Hexagonal Ti2Ta3NbN6 from first principles

Ti2Ta3NbN6 was modelled from Hf2Ta3NbN6 (P-6m2; itself made from HfN by substitution) by replacing Hf by Ti.

The geometry is from PBEsol (420 eV cutoff) under symmetry constraints. Values from the machine-learned potential SevenNet-l3i5 follow a separate relaxation.

Computing times, on virtual CPUs of a shared Intel Xeon (Granite Rapids) server
Method | k-points | One run
PBEsol | 12×12×2 | 74 s on 1 CPU
r2SCAN | 12×12×2 | 42 s on 1 CPU
SevenNet-l3i5 | n/a | under 1 s on 1 CPU
One run is the wall time to compute the 12-atom cell from scratch, at fixed geometry with those k-points, plus any analysis of its bands, orbitals and charges, which differs between methods.

The density of states is a broadened average over interpolated bands, and can be 20% or more from the value at the Fermi level itself.

data_Ti2Ta3NbN6
_symmetry_space_group_name_H-M 'P-6m2'
_symmetry_Int_Tables_number 187
_cell_length_a 2.938
_cell_length_b 2.938
_cell_length_c 16.174
_cell_angle_alpha 90
_cell_angle_beta 90
_cell_angle_gamma 120
loop_
_atom_site_label
_atom_site_fract_x
_atom_site_fract_y
_atom_site_fract_z
N1 0 0 0.0856
N2 0 0 0.2546
N3 0 0 0.4163
Nb1 0.6667 0.3333 0.5
Ti1 0.3333 0.6667 0.3366
Ta1 0.6667 0.3333 0.1726
Ta2 0.3333 0.6667 0

Formation energy (eV/atom): PBEsol gives −1.472, SevenNet-l3i5 gives −1.294
Volume per atom (Å³): PBEsol gives 10.08, SevenNet-l3i5 gives 10.51
Bulk modulus (GPa): SevenNet-l3i5 gives 285
Density of states within 0.4 eV of E_F (states/eV per atom): PBEsol gives 0.34

It has no band gap in PBEsol, and the states at the Fermi level are mainly Ti d and Ta d.

At 0 K, SevenNet-l3i5 finds no imaginary vibration in a supercell of 48 atoms.